Relaxed structures: TaNbN2

In TaNbN2, one Nb atom in 9 was replaced by Zr or Hf. All runs used one cell of 36 atoms, in which the atoms and the lattice relaxed.

Zr substituting for Nb in TaNbN2 (P-6m2), 1 in 9, relaxed in PBE (VASP):
{"group": "R3m", "cell": {"a": 8.894, "c": 17.362}, "sites": [["N", "9b", 0.2208, 0.4415, 0.4147], ["N", "9b", 0.2208, 0.4415, 0.5856], ["N", "9b", 0.2218, 0.1109, 0.4161], ["N", "9b", 0.2218, 0.1109, 0.2506], ["N", "9b", 0.2222, 0.4443, 0.2506], ["N", "9b", 0.2222, 0.4443, 0.7498], ["Nb", "3a", 0, 0, 0.1668], ["Nb", "3a", 0, 0, 0.5], ["Nb", "18c", 0.0014, 0.3333, 0.1668], ["Ta", "3a", 0, 0, 0.0007], ["Ta", "3a", 0, 0, 0.3333], ["Ta", "3a", 0, 0, 0.6664], ["Ta", "18c", 0.0005, 0.3335, 0.3335], ["Zr", "3a", 0, 0, 0.8335]]}

Hf substituting for Nb in TaNbN2 (P-6m2), 1 in 9, relaxed in PBE (VASP):
{"group": "R3m", "cell": {"a": 8.887, "c": 17.355}, "sites": [["Hf", "3a", 0, 0, 0.8335], ["N", "9b", 0.2217, 0.4434, 0.4152], ["N", "9b", 0.2217, 0.4434, 0.5851], ["N", "9b", 0.2218, 0.1109, 0.4161], ["N", "9b", 0.2219, 0.1109, 0.2506], ["N", "9b", 0.2222, 0.4444, 0.7498], ["N", "9b", 0.2222, 0.4444, 0.2506], ["Nb", "3a", 0, 0, 0.1669], ["Nb", "3a", 0, 0, 0.5], ["Nb", "18c", 0.0002, 0.3346, 0.8335], ["Ta", "3a", 0, 0, 0.0007], ["Ta", "3a", 0, 0, 0.3333], ["Ta", "3a", 0, 0, 0.6664], ["Ta", "18c", 0.0004, 0.3336, 0.3335]]}
